Monoclinic Na6Li2Fe5O10 from first principles

The starting structure is that of Na8Cu5O10 (Cm), with Cu replaced by Fe, and the Na on one of its sites replaced by Li.

Method
VASP relaxed the atoms and the lattice in PBE+U, with PBE PAW potentials (Li_sv, O, Na_pv, Fe_pv), a 520 eV cutoff, Gaussian smearing of 0.05 eV, U = 5.3 eV on Fe d and 4×4×4 k-points along the computed cell's own vectors. r2SCAN was run once at that geometry, with no U, from the same starting spins. The spins are collinear and spin–orbit coupling is left out, so no moment has an orbital part. An atom's moment is the part within a sphere round it, so the atoms' moments needn't add up to the cell's. In a test, such moments on V to Ni lay typically 0.2 to 0.4 μB from measured ordered moments. In a test, a search of spin orders like the one below ended with antiparallel spins for three in four known antiferromagnets, and with parallel ones for seven in eight ferromagnets.

Computing times, on virtual CPUs of a shared server
Method | k-points | Work | Runs | Total CPU time
PBE+U (VASP) | 4×4×4 | 1 cell of 23 atoms, relaxed | 7 | 27 h
r2SCAN (VASP) | 4×4×4 | 1 cell of 23 atoms, fixed geometry | 1 | 85 min
A total includes any relaxation, mostly from another method's geometry, and further runs for band edges, spin states, other properties or references, whose cells and meshes can differ.

The PBE+U formation energy is against the pure elements, each relaxed by the same method but with no U on Fe. It includes the fitted corrections of Wang et al. (2021) that the Materials Project uses: −0.687 eV for each O and −2.256 eV for each Fe. In a test on known compounds, such values lay typically 0.05 eV per atom from measured enthalpies, and over 0.18 in one case of ten. It doesn't show whether the crystal is stable against other compounds.

Results
Property | Method and value
Net spin moment of the 23-atom cell | PBE+U gives 18.00 μB, r2SCAN gives 18.00 μB
Formation energy | PBE+U gives −1.635 eV/atom
Volume | PBE+U gives 13.96 Å³ per atom

In PBE+U the state given has parallel spins, and a gap at the computed k-points. Its spins started with sizes of 5 μB on Fe. The crystal was first relaxed from a start with parallel spins, and two other patterns of signs were then tried at that geometry. The first state is the one given. The nearest other had antiparallel spins that don't cancel, with a net moment of 2.00 μB for this cell, and lay 3 meV per atom of Fe above it. So small a difference leaves the true order open. The relaxation kept the symmetry of the atoms and their starting spins. Any distortions of under 0.02 Å were then averaged out.

Structure
The crystal is monoclinic (Cm). Its 23-atom cell in extended XYZ format, in Å:
23
Lattice="4.2388 -7.1859 -0.0607 4.2388 7.1859 -0.0607 -2.2549 0 5.3035" pbc="T T T"
Li 1.989 -4.079 4.076
Li 1.989 4.079 4.076
O 1.717 2.931 2.518
O 1.657 0 2.486
O 6.165 1.387 0.083
O 6.165 -1.387 0.083
O 3.618 -4.095 5.112
O 1.717 -2.931 2.518
O -0.311 0 5.05
O 6.035 1.626 2.711
O 3.618 4.095 5.112
O 6.035 -1.626 2.711
Na 3.775 2.186 3.284
Na -0.044 1.594 3.379
Na 2.048 0 4.708
Na 3.775 -2.186 3.284
Na -0.044 -1.594 3.379
Na 5.76 0 4.523
Fe 6.01 2.851 1.214
Fe 1.773 1.436 1.112
Fe 1.773 -1.436 1.112
Fe 6.133 0 1.535
Fe 6.01 -2.851 1.214

Spin moments in μB, in the same order of atoms:
PBE+U: 0.00 0.00 0.03 0.10 0.04 0.04 0.02 0.03 0.10 0.03 0.02 0.03 0.00 0.00 0.00 0.00 0.00 0.00 3.06 3.72 3.72 3.71 3.06
r2SCAN: 0.00 0.00 0.11 0.20 0.14 0.14 0.11 0.11 0.18 0.10 0.11 0.10 0.00 0.00 0.00 0.00 0.00 0.00 2.83 3.60 3.60 3.60 2.83